Computed properties of Na6NP (P-6m2)

This crystal was built from Li6NSb (P-6m2; itself made from Li3N by substitution) by replacing Sb by As, then replacing Li by Na, then replacing As by P.

We optimised the atoms and lattice with plane-wave PBEsol in GPAW, keeping the symmetry. We then ran the hybrid PBE0 (VASP) and rSCAN (VASP) on the result. For comparison we relaxed it with the machine-learned potential PET-MAD-S 1.6.

Computing times, on virtual CPUs of a shared server
Method | k-points | One run
PBEsol (GPAW) | 7×7×3 | 87 s on 2 CPUs
rSCAN (VASP) | 7×7×3 | not given
PBE0 (VASP) | 4×4×2 | not given
PET-MAD-S 1.6 | n/a | under 1 s on 1 CPU
One run is the wall time to compute the 8-atom cell from scratch, at fixed geometry with those k-points, plus any analysis of its bands, orbitals and charges, which differs between methods.

A machine-learned potential finds that this structure, once disturbed, distorts and gains at least 24 meV per atom. The formation energy's elemental references include orthorhombic P.

data_Na6NP
_symmetry_space_group_name_H-M 'P-6m2'
_symmetry_Int_Tables_number 187
_cell_length_a 4.718
_cell_length_b 4.718
_cell_length_c 8.252
_cell_angle_alpha 90
_cell_angle_beta 90
_cell_angle_gamma 120
loop_
_atom_site_label
_atom_site_fract_x
_atom_site_fract_y
_atom_site_fract_z
Na1 0.3333 0.6667 0
Na2 0.3333 0.6667 0.5
Na3 0.6667 0.3333 0.306
Na4 0 0 0.1626
N1 0.6667 0.3333 0
P1 0 0 0.5

At 0 K, PBEsol finds it unstable, with imaginary vibration at the zone centre (down to 40i cm⁻¹). In PBEsol it is unstable against its elements.

Property | Method and value
Band gap (eV) | PBEsol gives 0.00, PBE0 gives 0.96, rSCAN gives 0.11
Formation energy (eV/atom) | PBEsol gives 0.024, PET-MAD-S 1.6 gives −0.077
Volume per atom (Å³) | PBEsol gives 19.89, PET-MAD-S 1.6 gives 19.64
Highest TO phonon at Γ (cm⁻¹) | PBEsol gives 279, PET-MAD-S 1.6 gives 303

It has no band gap in PBEsol.